Relaxed structures: Li2PdH2

In Li2PdH2, a fraction x of the Li atoms was replaced by Ag. Every composition used one cell of 10 atoms with 4 of these sites, and the atoms and the lattice relaxed.

Li2PdH2 (Fmmm), relaxed in r2SCAN (VASP):
{"group": "Fmmm", "cell": {"a": 4.357, "b": 4.362, "c": 10.242}, "sites": [["H", "8i", 0, 0, 0.1632], ["Li", "8i", 0, 0, 0.3551], ["Pd", "4a", 0, 0, 0]]}

Li2PdH2 (started in Fmmm), relaxed in PBE (VASP) (doubtful: it relaxed to a cell whose proportions differ from the given one's by over 8%):
{"group": "I4/mmm", "cell": {"a": 3.111, "c": 10.288}, "sites": [["H", "4e", 0, 0, 0.1635], ["Li", "4e", 0, 0, 0.3537], ["Pd", "2a", 0, 0, 0]]}

Li3AgPd2H4 (Amm2), relaxed in PBE (VASP) (doubtful: it relaxed to a cell whose proportions differ from the given one's by over 8%):
{"group": "Amm2", "cell": {"a": 4.439, "b": 4.45, "c": 10.611}, "sites": [["Ag", "2b", 0.5, 0, 0.8369], ["H", "2a", 0, 0, 0.1645], ["H", "2a", 0, 0, 0.8453], ["H", "2b", 0.5, 0, 0.3405], ["H", "2b", 0.5, 0, 0.6603], ["Li", "2a", 0, 0, 0.355], ["Li", "2a", 0, 0, 0.6481], ["Li", "2b", 0.5, 0, 0.1447], ["Pd", "2a", 0, 0, 0.0047], ["Pd", "2b", 0.5, 0, 0.5001]]}

LiAgPdH2 (Cmcm), relaxed in PBE (VASP) (doubtful: it relaxed to a cell whose proportions differ from the given one's by over 8%):
{"group": "Cmcm", "cell": {"a": 4.506, "b": 10.776, "c": 4.524}, "sites": [["Ag", "4c", 0, 0.4115, 0.25], ["H", "4c", 0, 0.0907, 0.75], ["H", "4c", 0, 0.4066, 0.75], ["Li", "4c", 0, 0.1074, 0.25], ["Pd", "4c", 0, 0.2484, 0.75]]}

LiAg3Pd2H4 (Amm2), relaxed in r2SCAN (VASP) (doubtful):
{"group": "Amm2", "cell": {"a": 4.571, "b": 4.575, "c": 10.719}, "sites": [["Ag", "2a", 0, 0, 0.3432], ["Ag", "2a", 0, 0, 0.6579], ["Ag", "2b", 0.5, 0, 0.8415], ["H", "2a", 0, 0, 0.1612], ["H", "2a", 0, 0, 0.8456], ["H", "2b", 0.5, 0, 0.3436], ["H", "2b", 0.5, 0, 0.6586], ["Li", "2b", 0.5, 0, 0.146], ["Pd", "2a", 0, 0, 0.0022], ["Pd", "2b", 0.5, 0, 0.5003]]}

Ag2PdH2 (I4/mmm), relaxed in r2SCAN (VASP):
{"group": "I4/mmm", "cell": {"a": 3.3, "c": 10.65}, "sites": [["Ag", "4e", 0, 0, 0.3444], ["H", "4e", 0, 0, 0.1582], ["Pd", "2a", 0, 0, 0]]}

Ag2PdH2 (started in I4/mmm), relaxed in PBE (VASP) (doubtful: it relaxed to a cell whose proportions differ from the given one's by over 8%):
{"group": "Fmmm", "cell": {"a": 4.66, "b": 4.661, "c": 10.839}, "sites": [["Ag", "8i", 0, 0, 0.3431], ["H", "8i", 0, 0, 0.1573], ["Pd", "4a", 0, 0, 0]]}
